Relaxed structures: Ta2WCN2

Biaxial strain was applied to Ta2WCN2 in the (100) plane. Positive strain is tensile. Indices refer to the conventional cell of the ordered crystal (Amm2). On the hexagonal axes of the simpler crystal in which C and N aren't told apart, (100) is of the type {0001}. The atoms and the rest of the lattice relaxed, so that the only stress is the imposed one.

Ta2WCN2 (Amm2), +0.8% biaxial strain in the (100) plane, relaxed in PBEsol (VASP):
{"group": "Amm2", "cell": {"a": 2.847, "b": 8.853, "c": 5.1}, "sites": [["C", "2a", 0, 0, 0.0061], ["N", "4d", 0, 0.1653, 0.4984], ["Ta", "4e", 0.5, 0.1665, 0.8329], ["W", "2b", 0.5, 0, 0.3314]]}

Ta2WCN2 (Amm2), +1.6% biaxial strain in the (100) plane, relaxed in PBEsol (VASP):
{"group": "Amm2", "cell": {"a": 2.839, "b": 8.924, "c": 5.14}, "sites": [["C", "2a", 0, 0, 0.0061], ["N", "4d", 0, 0.1653, 0.4984], ["Ta", "4e", 0.5, 0.1665, 0.8329], ["W", "2b", 0.5, 0, 0.3312]]}

Ta2WCN2 (Amm2), +2.4% biaxial strain in the (100) plane, relaxed in PBEsol (VASP):
{"group": "Amm2", "cell": {"a": 2.832, "b": 8.994, "c": 5.181}, "sites": [["C", "2a", 0, 0, 0.0062], ["N", "4d", 0, 0.1654, 0.4984], ["Ta", "4e", 0.5, 0.1664, 0.833], ["W", "2b", 0.5, 0, 0.331]]}

Ta2WCN2 (Amm2), +2.4% biaxial strain in the (100) plane, other dimensions held, relaxed in PBEsol (VASP):
{"group": "Amm2", "cell": {"a": 2.855, "b": 8.994, "c": 5.181}, "sites": [["C", "2a", 0, 0, 0.0062], ["N", "4d", 0, 0.1654, 0.4985], ["Ta", "4e", 0.5, 0.1664, 0.833], ["W", "2b", 0.5, 0, 0.3309]]}
